Relaxed structures: FePtNi14

Biaxial strain was applied to FePtNi14 in the (100) plane. Positive strain is tensile. Indices refer to the conventional cell of the ordered crystal (Amm2). On the hexagonal axes of the simpler crystal in which Fe and Ni aren't told apart, (100) is of the type {0001}. The atoms and the rest of the lattice relaxed, so that the only stress is the imposed one.

FePtNi14 (Amm2), -0.75% biaxial strain in the (100) plane, spin-polarized, relaxed in PBEsol:
{"group": "Amm2", "cell": {"a": 8.133, "b": 4.935, "c": 8.527}, "sites": [["Fe", "2a", 0, 0, 0.9998], ["Ni", "2b", 0.5, 0, 0.3333], ["Ni", "2b", 0.5, 0, 0.8339], ["Ni", "4c", 0.2505, 0, 0.1664], ["Ni", "4c", 0.2558, 0, 0.6686], ["Ni", "4d", 0, 0.2494, 0.7506], ["Ni", "4e", 0.5, 0.2493, 0.084], ["Ni", "8f", 0.2549, 0.2466, 0.916], ["Pt", "2a", 0, 0, 0.5004]]}

FePtNi14 (Amm2), -0.75% biaxial strain in the (100) plane, spin-polarized, relaxed in r2SCAN:
{"group": "Amm2", "cell": {"a": 8.189, "b": 4.965, "c": 8.587}, "sites": [["Fe", "2a", 0, 0, 0.9998], ["Ni", "2b", 0.5, 0, 0.3336], ["Ni", "2b", 0.5, 0, 0.833], ["Ni", "4c", 0.2518, 0, 0.1661], ["Ni", "4c", 0.2556, 0, 0.6689], ["Ni", "4d", 0, 0.2497, 0.7505], ["Ni", "4e", 0.5, 0.2497, 0.5843], ["Ni", "8f", 0.256, 0.2458, 0.916], ["Pt", "2a", 0, 0, 0.5008]]}

FePtNi14 (Amm2), -1.5% biaxial strain in the (100) plane, spin-polarized, relaxed in PBEsol:
{"group": "Amm2", "cell": {"a": 8.173, "b": 4.897, "c": 8.462}, "sites": [["Fe", "2a", 0, 0, 0.9998], ["Ni", "2b", 0.5, 0, 0.3333], ["Ni", "2b", 0.5, 0, 0.8338], ["Ni", "4c", 0.2505, 0, 0.1665], ["Ni", "4c", 0.2559, 0, 0.6684], ["Ni", "4d", 0, 0.2494, 0.7506], ["Ni", "4e", 0.5, 0.2493, 0.0839], ["Ni", "8f", 0.2549, 0.2469, 0.9161], ["Pt", "2a", 0, 0, 0.5005]]}

FePtNi14 (Amm2), -1.5% biaxial strain in the (100) plane, spin-polarized, relaxed in r2SCAN:
{"group": "Amm2", "cell": {"a": 8.226, "b": 4.928, "c": 8.522}, "sites": [["Fe", "2a", 0, 0, 0.9998], ["Ni", "2b", 0.5, 0, 0.3336], ["Ni", "2b", 0.5, 0, 0.8331], ["Ni", "4c", 0.2518, 0, 0.1662], ["Ni", "4c", 0.2557, 0, 0.6687], ["Ni", "4d", 0, 0.2498, 0.7506], ["Ni", "4e", 0.5, 0.2499, 0.5843], ["Ni", "8f", 0.2561, 0.2462, 0.916], ["Pt", "2a", 0, 0, 0.5008]]}

FePtNi14 (Amm2), -2.25% biaxial strain in the (100) plane, spin-polarized, relaxed in PBEsol:
{"group": "Amm2", "cell": {"a": 8.213, "b": 4.86, "c": 8.398}, "sites": [["Fe", "2a", 0, 0, 0.9998], ["Ni", "2b", 0.5, 0, 0.3334], ["Ni", "2b", 0.5, 0, 0.8338], ["Ni", "4c", 0.2505, 0, 0.1665], ["Ni", "4c", 0.256, 0, 0.6683], ["Ni", "4d", 0, 0.2495, 0.7507], ["Ni", "4e", 0.5, 0.2493, 0.0839], ["Ni", "8f", 0.255, 0.2472, 0.9161], ["Pt", "2a", 0, 0, 0.5005]]}

FePtNi14 (Amm2), -2.25% biaxial strain in the (100) plane, spin-polarized, relaxed in r2SCAN:
{"group": "Amm2", "cell": {"a": 8.264, "b": 4.89, "c": 8.457}, "sites": [["Fe", "2a", 0, 0, 0.9998], ["Ni", "2b", 0.5, 0, 0.3337], ["Ni", "2b", 0.5, 0, 0.8332], ["Ni", "4c", 0.2517, 0, 0.1662], ["Ni", "4c", 0.2558, 0, 0.6685], ["Ni", "4d", 0, 0.2499, 0.7506], ["Ni", "4e", 0.5, 0.25, 0.0843], ["Ni", "8f", 0.2561, 0.2466, 0.916], ["Pt", "2a", 0, 0, 0.5008]]}

FePtNi14 (Amm2), -2.25% biaxial strain in the (100) plane, other dimensions held, spin-polarized, relaxed in PBEsol:
{"group": "Amm2", "cell": {"a": 8.093, "b": 4.86, "c": 8.398}, "sites": [["Fe", "2a", 0, 0, 0.9997], ["Ni", "2b", 0.5, 0, 0.3333], ["Ni", "2b", 0.5, 0, 0.8339], ["Ni", "4c", 0.2503, 0, 0.1665], ["Ni", "4c", 0.256, 0, 0.6685], ["Ni", "4d", 0, 0.2493, 0.7507], ["Ni", "4e", 0.5, 0.2492, 0.084], ["Ni", "8f", 0.255, 0.2468, 0.916], ["Pt", "2a", 0, 0, 0.5005]]}

FePtNi14 (Amm2), -2.25% biaxial strain in the (100) plane, other dimensions held, spin-polarized, relaxed in r2SCAN:
{"group": "Amm2", "cell": {"a": 8.152, "b": 4.89, "c": 8.457}, "sites": [["Fe", "2a", 0, 0, 0.9998], ["Ni", "2b", 0.5, 0, 0.3336], ["Ni", "2b", 0.5, 0, 0.8332], ["Ni", "4c", 0.2515, 0, 0.1662], ["Ni", "4c", 0.2559, 0, 0.6687], ["Ni", "4d", 0, 0.2496, 0.7506], ["Ni", "4e", 0.5, 0.25, 0.5843], ["Ni", "8f", 0.2561, 0.2462, 0.9159], ["Pt", "2a", 0, 0, 0.5007]]}
